In5Al2NP6 (Cm)

The starting structure is that of InP (F-43m), with 1/7 of the P replaced by N and 2/7 of the In replaced by Al in one ordered arrangement.

Method
r2SCAN: meta-GGA DFT (our DFT code), gave the structure
PBEsol: plane-wave DFT (our DFT code), relaxed for itself
SevenNet-l3i5+D3(BJ): machine-learned potential, relaxed for itself

Computing times, on virtual CPUs of a shared AMD EPYC server
Method | k-points | One run
r2SCAN (our DFT code) | 6×6×3 | 2.2 min on 1 CPU
r2SCAN (VASP) | 6×6×3 | not given
PBEsol (our DFT code) | 6×6×3 | 83 s on 1 CPU
rSCAN (VASP) | 6×6×3 | not given
HSE06 (our DFT code) | 3×3×2 | 1.9 min on 1 CPU
HSE06 (VASP) | 3×3×2 | not given
SevenNet-l3i5+D3(BJ) | n/a | under 1 s on 1 CPU
One run is the wall time to compute the 14-atom cell from scratch, at fixed geometry with those k-points, plus any analysis of its bands, orbitals and charges, which differs between methods. Semilocal runs correct the energies, forces and stresses of HSE06 (our DFT code) and HSE06 (VASP) for a coarse k-mesh, and a single run's time leaves them out.

The formation energy's elemental references include orthorhombic P. The hardness isn't simulated, but is estimated as 0.151 times the shear modulus, by Teter's empirical rule. In tests on known covalent crystals, that was typically within 20% of the measured hardness, and at times 50% off. It leaves out the hardening of real samples by alloying, dopants and other defects.

Properties
Property | r2SCAN | PBEsol | SevenNet-l3i5+D3(BJ)
Formation energy (eV/atom) | −0.395 | −0.242 | −0.244
Bulk modulus (GPa) | n/a | 78 | 70
Vickers hardness estimate (GPa) | n/a | 5.6 | 4.9
Shear modulus (GPa) | n/a | 37 | 33

Stability
At 0 K, PBEsol finds no imaginary vibration at the zone centre.

Structure
data_In5Al2NP6
_symmetry_space_group_name_H-M 'Cm'
_symmetry_Int_Tables_number 8
_cell_length_a 17.305
_cell_length_b 3.992
_cell_length_c 9.815
_cell_angle_alpha 90
_cell_angle_beta 111.54
_cell_angle_gamma 90
loop_
_atom_site_label
_atom_site_fract_x
_atom_site_fract_y
_atom_site_fract_z
N1 0.5687 0 0.965
Al1 0.8559 0 0.5704
Al2 0.2908 0 0.8552
P1 0.425 0 0.5462
P2 0.1497 0 0.7003
P3 0.8564 0 0.8129
P4 0.2802 0 0.0871
P5 0.0023 0 0.2439
P6 0.7203 0 0.3921
In1 0.0105 0 0.9892
In2 0.6981 0 0.1184
In3 0.4247 0 0.2854
In4 0.1453 0 0.44
In5 0.572 0 0.7439